Relaxed structures: NpNi2Ge2

In NpNi2Ge2, every Ge atom was replaced by Si, Sn or Pb. Each began in the structure of NpNi2Ge2, and the atoms and the lattice relaxed within its symmetry.

NpNi2Ge2 (I4/mmm), spin-polarized, relaxed in PBEsol (our DFT code):
{"group": "I4/mmm", "cell": {"a": 3.973, "c": 9.821}, "sites": [["Ge", "4e", 0, 0, 0.3738], ["Ni", "4d", 0, 0.5, 0.25], ["Np", "2a", 0, 0, 0]]}

NpNi2Ge2 (I4/mmm), spin-polarized, relaxed in r2SCAN (VASP):
{"group": "I4/mmm", "cell": {"a": 4.044, "c": 9.827}, "sites": [["Ge", "4e", 0, 0, 0.3712], ["Ni", "4d", 0, 0.5, 0.25], ["Np", "2a", 0, 0, 0]]}

NpNi2Sn2 (I4/mmm), spin-polarized, unstable to distortion according to a learned potential, relaxed in r2SCAN (VASP):
{"group": "I4/mmm", "cell": {"a": 4.365, "c": 10.539}, "sites": [["Ni", "4d", 0, 0.5, 0.25], ["Np", "2a", 0, 0, 0], ["Sn", "4e", 0, 0, 0.3641]]}

NpNi2Pb2 (I4/mmm), spin-polarized, unstable to distortion according to a learned potential, relaxed in r2SCAN (VASP):
{"group": "I4/mmm", "cell": {"a": 4.497, "c": 10.695}, "sites": [["Ni", "4d", 0, 0.5, 0.25], ["Np", "2a", 0, 0, 0], ["Pb", "4e", 0, 0, 0.3611]]}
